Relaxed structures: Ni5Cu3

One point defect at a time was put into Ni5Cu3: Ni vacancy (site 2 of 3); Cu-on-Ni antisite (site 2 of 3). The perfect cell has 32 atoms. Its lattice was held, and the atoms relaxed.

Ni5Cu3 (R-3m), spin-polarized, relaxed in r2SCAN:
{"group": "R-3m", "cell": {"a": 4.953, "c": 12.19}, "sites": [["Cu", "9e", 0, 0.5, 0], ["Ni", "3a", 0, 0, 0], ["Ni", "3b", 0, 0, 0.5], ["Ni", "9d", 0, 0.5, 0.5]]}

A neutral Ni vacancy (site 2 of 3) in Ni5Cu3 (R-3m), 32-atom cell, spin-polarized, relaxed in r2SCAN:
{"group": "R-3m", "cell": {"a": 9.906, "c": 12.19}, "sites": [["Cu", "18f", 0, 0.2502, 0], ["Cu", "18h", 0.0824, 0.1648, 0.6633], ["Ni", "3a", 0, 0, 0], ["Ni", "9d", 0, 0.5, 0.5], ["Ni", "9e", 0, 0.5, 0], ["Ni", "18g", 0, 0.2503, 0.5], ["Ni", "18h", 0.0833, 0.1666, 0.168]]}

A neutral Ni vacancy (site 2 of 3) in Ni5Cu3 (R-3m), 32-atom cell, spin-polarized, relaxed in PBEsol:
{"group": "R-3m", "cell": {"a": 9.871, "c": 12.132}, "sites": [["Cu", "18f", 0, 0.2503, 0], ["Cu", "18h", 0.0824, 0.1648, 0.6635], ["Ni", "3a", 0, 0, 0], ["Ni", "9d", 0, 0.5, 0.5], ["Ni", "9e", 0, 0.5, 0], ["Ni", "18g", 0, 0.2496, 0.5], ["Ni", "18h", 0.0834, 0.1669, 0.1678]]}

A neutral Cu-on-Ni antisite (site 2 of 3) in Ni5Cu3 (R-3m), 32-atom cell, spin-polarized, relaxed in r2SCAN:
{"group": "R-3m", "cell": {"a": 9.906, "c": 12.19}, "sites": [["Cu", "3b", 0, 0, 0.5], ["Cu", "18f", 0, 0.2497, 0], ["Cu", "18h", 0.0836, 0.1672, 0.6667], ["Ni", "3a", 0, 0, 0], ["Ni", "9d", 0, 0.5, 0.5], ["Ni", "9e", 0, 0.5, 0], ["Ni", "18g", 0, 0.252, 0.5], ["Ni", "18h", 0.0833, 0.1666, 0.1668]]}

A neutral Cu-on-Ni antisite (site 2 of 3) in Ni5Cu3 (R-3m), 32-atom cell, spin-polarized, relaxed in PBEsol:
{"group": "R-3m", "cell": {"a": 9.871, "c": 12.132}, "sites": [["Cu", "3b", 0, 0, 0.5], ["Cu", "18f", 0, 0.2497, 0], ["Cu", "18h", 0.0836, 0.1672, 0.6668], ["Ni", "3a", 0, 0, 0], ["Ni", "9d", 0, 0.5, 0.5], ["Ni", "9e", 0, 0.5, 0], ["Ni", "18g", 0, 0.2516, 0.5], ["Ni", "18h", 0.0833, 0.1667, 0.1668]]}
